Relaxed structures: ZrSiO4

In ZrSiO4, one O atom in 24 was replaced by N or Cl. All runs used one cell of 36 atoms, in which the atoms and the lattice relaxed.

N substituting for O in ZrSiO4 (I41/amd), 1 in 24, spin-polarized, relaxed in PBE (VASP):
36
Lattice="0 6.7047 0.0185 6.6754 0 0 -3.3377 -3.3774 -9.076" pbc="T T T"
Zr 3.338 3.325 -9.053
Si 0 0.022 -9.039
O -1.235 3.325 -8.63
O 1.235 3.325 -8.63
O -1.233 0.019 -7.961
O 1.233 0.019 -7.961
Si 0 3.345 -7.551
Zr 3.338 -0.023 -7.547
O 3.338 -2.143 -7.14
O 3.338 2.097 -7.126
O 0 -2.129 -6.478
O 0 2.115 -6.456
Zr 0 -0.01 -6.037
Si 3.338 3.328 -6.039
O 2.109 -0.032 -5.629
O 4.567 -0.032 -5.629
O 2.104 3.33 -4.955
O 4.571 3.33 -4.955
Si 3.338 -0.026 -4.542
Zr 0 3.336 -4.534
O 0 -1.25 -4.106
O 0 1.216 -4.116
O 3.338 -1.255 -3.458
O 3.338 1.212 -3.477
Si 0 -0.011 -3.026
Zr 3.338 3.331 -3.023
O 1.232 3.331 -2.577
O 5.444 3.331 -2.577
O 1.227 0.001 -1.937
O 5.449 0.001 -1.937
Zr 3.338 -0.034 -1.538
Si 0 3.347 -1.491
N 3.338 2.102 -1.092
O 3.338 4.609 -1.061
O 0 2.121 -0.401
O 0 4.585 -0.413

Cl substituting for O in ZrSiO4 (I41/amd), 1 in 24, spin-polarized, relaxed in PBE (VASP):
36
Lattice="0 6.8582 0.0146 6.7001 0 0 -3.3501 -3.4489 -9.1305" pbc="T T T"
Si 0 0.342 -8.904
O -1.231 3.286 -8.677
O 1.231 3.286 -8.677
O -1.244 0.179 -7.917
O 1.244 0.179 -7.917
Zr 3.35 0.007 -7.584
Si 0 3.4 -7.578
O 3.35 -2.181 -7.23
O 3.35 2.176 -7.192
O 0 -2.162 -6.568
O 0 2.203 -6.431
Si 3.35 3.434 -6.149
Zr 0 0.006 -5.991
O 2.124 -0.016 -5.644
O 4.576 -0.016 -5.644
O 2.131 3.435 -5.028
O 4.569 3.435 -5.028
Si 3.35 0.005 -4.561
Zr 0 3.42 -4.567
O 0 -1.263 -4.159
O 0 1.215 -4.114
O 3.35 -1.281 -3.521
O 3.35 1.227 -3.471
Zr 3.35 3.437 -3.215
Si 0 -0.042 -3.043
O 1.233 3.418 -2.648
O 5.467 3.418 -2.648
O 1.223 -0.067 -1.95
O 5.477 -0.067 -1.95
Zr 3.35 -0.237 -1.591
Si 0 3.405 -1.533
O 3.35 4.636 -1.131
Cl 3.35 2.095 -0.945
O 0 2.16 -0.447
O 0 4.636 -0.432
Zr 0 6.826 -0.01
